Relaxed structures: Mo4Cu3O12

In Mo4Cu3O12, every Cu atom was replaced by Ag or Au. Each began in the structure of Mo4Cu3O12, and the atoms and the lattice relaxed within its symmetry.

Mo4Cu3O12 (Im-3), relaxed in r2SCAN (VASP):
{"group": "Im-3", "cell": {"a": 7.441}, "sites": [["Cu", "6b", 0, 0, 0.5], ["Mo", "8c", 0.25, 0.25, 0.25], ["O", "24g", 0, 0.3048, 0.1876]]}

Mo4Cu3O12 (Im-3), relaxed in PBEsol (VASP):
{"group": "Im-3", "cell": {"a": 7.411}, "sites": [["Cu", "6b", 0, 0, 0.5], ["Mo", "8c", 0.25, 0.25, 0.25], ["O", "24g", 0, 0.3051, 0.1866]]}

Mo4Ag3O12 (Im-3), unstable to distortion according to a learned potential, relaxed in PBEsol (VASP):
{"group": "Im-3", "cell": {"a": 7.647}, "sites": [["Ag", "6b", 0, 0, 0.5], ["Mo", "8c", 0.25, 0.25, 0.25], ["O", "24g", 0, 0.2792, 0.2184]]}

Mo4Au3O12 (Im-3), relaxed in r2SCAN (VASP):
{"group": "Im-3", "cell": {"a": 7.68}, "sites": [["Au", "6b", 0, 0, 0.5], ["Mo", "8c", 0.25, 0.25, 0.25], ["O", "24g", 0, 0.2849, 0.2075]]}

Mo4Au3O12 (Im-3), relaxed in PBEsol (VASP):
{"group": "Im-3", "cell": {"a": 7.632}, "sites": [["Au", "6b", 0, 0, 0.5], ["Mo", "8c", 0.25, 0.25, 0.25], ["O", "24g", 0, 0.2888, 0.202]]}

Mo4Au3O12 (Im-3), held on the lattice of Mo4Cu3O12, relaxed in r2SCAN (VASP):
{"group": "Im-3", "cell": {"a": 7.441}, "sites": [["Au", "6b", 0, 0, 0.5], ["Mo", "8c", 0.25, 0.25, 0.25], ["O", "24g", 0, 0.2887, 0.1981]]}

Mo4Au3O12 (Im-3), held on the lattice of Mo4Cu3O12, relaxed in PBEsol (VASP):
{"group": "Im-3", "cell": {"a": 7.411}, "sites": [["Au", "6b", 0, 0, 0.5], ["Mo", "8c", 0.25, 0.25, 0.25], ["O", "24g", 0, 0.2905, 0.1953]]}
